Relaxed structures: HfSn3SSe7

In HfSn3SSe7, one Se atom in 21 (site 4 of 7) was replaced by Sb or Te. All runs used one cell of 36 atoms, in which the atoms and the lattice relaxed.

HfSn3SSe7 (P3m1), relaxed in rev-vdW-DF2 (VASP):
{"group": "P3m1", "cell": {"a": 3.807, "c": 24.428}, "sites": [["Hf", "1a", 0, 0, 0.9993], ["S", "1b", "1/3", "2/3", 0.5642], ["Se", "1b", "1/3", "2/3", 0.0628], ["Se", "1b", "1/3", "2/3", 0.3178], ["Se", "1b", "1/3", "2/3", 0.8129], ["Se", "1c", "2/3", "1/3", 0.1853], ["Se", "1c", "2/3", "1/3", 0.4386], ["Se", "1c", "2/3", "1/3", 0.6806], ["Se", "1c", "2/3", "1/3", 0.9358], ["Sn", "1a", 0, 0, 0.2514], ["Sn", "1a", 0, 0, 0.5046], ["Sn", "1a", 0, 0, 0.7467]]}

Sb substituting for Se (site 4 of 7) in HfSn3SSe7 (P3m1), 1 in 21, spin-polarized, relaxed in r2SCAN+D3(BJ) (VASP):
{"group": "P31m", "cell": {"a": 6.555, "c": 24.955}, "sites": [["Hf", "3c", 0, 0.3335, 0.0022], ["S", "1a", 0, 0, 0.4362], ["S", "2b", "1/3", "2/3", 0.436], ["Sb", "1a", 0, 0, 0.6757], ["Se", "1a", 0, 0, 0.188], ["Se", "1a", 0, 0, 0.9404], ["Se", "2b", "1/3", "2/3", 0.1881], ["Se", "2b", "1/3", "2/3", 0.6862], ["Se", "2b", "1/3", "2/3", 0.9407], ["Se", "3c", 0, 0.6605, 0.8169], ["Se", "3c", 0, 0.6653, 0.5568], ["Se", "3c", 0, 0.6667, 0.3152], ["Se", "3c", 0, 0.6668, 0.0638], ["Sn", "3c", 0, 0.3333, 0.4932], ["Sn", "3c", 0, 0.3333, 0.2517], ["Sn", "3c", 0, 0.3334, 0.7528]]}

Sb substituting for Se (site 4 of 7) in HfSn3SSe7 (P3m1), 1 in 21, spin-polarized, relaxed in rev-vdW-DF2 (VASP):
{"group": "P31m", "cell": {"a": 6.595, "c": 24.562}, "sites": [["Hf", "3c", 0, 0.3335, 0.0018], ["S", "1a", 0, 0, 0.4351], ["S", "2b", "1/3", "2/3", 0.4349], ["Sb", "1a", 0, 0, 0.6705], ["Se", "1a", 0, 0, 0.1871], ["Se", "1a", 0, 0, 0.9384], ["Se", "2b", "1/3", "2/3", 0.1872], ["Se", "2b", "1/3", "2/3", 0.6819], ["Se", "2b", "1/3", "2/3", 0.9388], ["Se", "3c", 0, 0.6605, 0.8173], ["Se", "3c", 0, 0.6651, 0.5603], ["Se", "3c", 0, 0.6667, 0.3188], ["Se", "3c", 0, 0.6669, 0.0649], ["Sn", "3c", 0, 0.3328, 0.4941], ["Sn", "3c", 0, 0.3332, 0.253], ["Sn", "3c", 0, 0.3338, 0.7509]]}

Te substituting for Se (site 4 of 7) in HfSn3SSe7 (P3m1), 1 in 21, relaxed in r2SCAN+D3(BJ) (VASP):
{"group": "P31m", "cell": {"a": 6.575, "c": 24.877}, "sites": [["Hf", "3c", 0, 0.3334, 0.0019], ["S", "1a", 0, 0, 0.4361], ["S", "2b", "1/3", "2/3", 0.4358], ["Se", "1a", 0, 0, 0.188], ["Se", "1a", 0, 0, 0.9403], ["Se", "2b", "1/3", "2/3", 0.188], ["Se", "2b", "1/3", "2/3", 0.6884], ["Se", "2b", "1/3", "2/3", 0.9403], ["Se", "3c", 0, 0.6652, 0.5566], ["Se", "3c", 0, 0.6667, 0.0635], ["Se", "3c", 0, 0.6667, 0.3153], ["Se", "3c", 0, 0.6682, 0.816], ["Sn", "3c", 0, 0.3333, 0.2517], ["Sn", "3c", 0, 0.3334, 0.4932], ["Sn", "3c", 0, 0.3385, 0.7523], ["Te", "1a", 0, 0, 0.6789]]}

Te substituting for Se (site 4 of 7) in HfSn3SSe7 (P3m1), 1 in 21, relaxed in rev-vdW-DF2 (VASP):
{"group": "P31m", "cell": {"a": 6.615, "c": 24.534}, "sites": [["Hf", "3c", 0, 0.3334, 0.002], ["S", "1a", 0, 0, 0.434], ["S", "2b", "1/3", "2/3", 0.4336], ["Se", "1a", 0, 0, 0.187], ["Se", "1a", 0, 0, 0.939], ["Se", "2b", "1/3", "2/3", 0.187], ["Se", "2b", "1/3", "2/3", 0.6852], ["Se", "2b", "1/3", "2/3", 0.939], ["Se", "3c", 0, 0.6646, 0.5586], ["Se", "3c", 0, 0.6667, 0.065], ["Se", "3c", 0, 0.6667, 0.3185], ["Se", "3c", 0, 0.6683, 0.8172], ["Sn", "3c", 0, 0.3333, 0.2528], ["Sn", "3c", 0, 0.3334, 0.4929], ["Sn", "3c", 0, 0.3387, 0.7513], ["Te", "1a", 0, 0, 0.6756]]}
